Relaxed structures: VTeSe

A second layer was laid on a sheet of VTeSe, in different stackings. The atoms and the in-plane lattice relaxed, and the threefold axis kept the layers from sliding.

A sheet of VTeSe, spin-polarized, relaxed in PBE+D3(BJ) (GPAW):
3
Lattice="3.4204 0 0 -1.7102 2.9621 0 0 0 16.3319" pbc="T T F"
Se 0 1.975 6.491
V 0 0 8.001
Te 0 1.975 9.846

A sheet of VTeSe, two layers, parallel, Se over Te, spin-polarized, relaxed in PBE+D3(BJ) (GPAW):
6
Lattice="3.4164 0 0 -1.7082 2.9587 0 0 0 23.2804" pbc="T T F"
Se 0 0 6.458
V 1.708 0.986 7.971
Te 0 0 9.812
Se 0 0 13.467
V 1.708 0.986 14.961
Te 0 0 16.806

A sheet of VTeSe, two layers, parallel, Se over a hollow, spin-polarized, relaxed in PBE+D3(BJ) (GPAW):
6
Lattice="3.4181 0 0 -1.709 2.9601 0 0 0 22.5804" pbc="T T F"
Se 0 0 6.399
V 1.709 0.987 7.911
Te 0 0 9.748
Se 0 1.973 12.83
V 0 0 14.324
Te 0 1.973 16.164

A sheet of VTeSe, two layers, turned 180°, Se over V, spin-polarized, relaxed in PBE+D3(BJ) (GPAW):
6
Lattice="3.4154 0 0 -1.7077 2.9578 0 0 0 22.5804" pbc="T T F"
Se 0 0 6.39
V 1.708 0.986 7.901
Te 0 0 9.743
Se 1.708 0.986 12.836
V 0 0 14.331
Te 1.708 0.986 16.173

A sheet of VTeSe, two layers, turned 180°, Se over a hollow, spin-polarized, relaxed in PBE+D3(BJ) (GPAW):
6
Lattice="3.4237 0 0 -1.7119 2.965 0 0 0 22.5804" pbc="T T F"
Se 0 0 6.465
V 1.712 0.988 7.979
Te 0 0 9.804
Se 0 1.977 12.774
V 1.712 0.988 14.255
Te 0 1.977 16.098
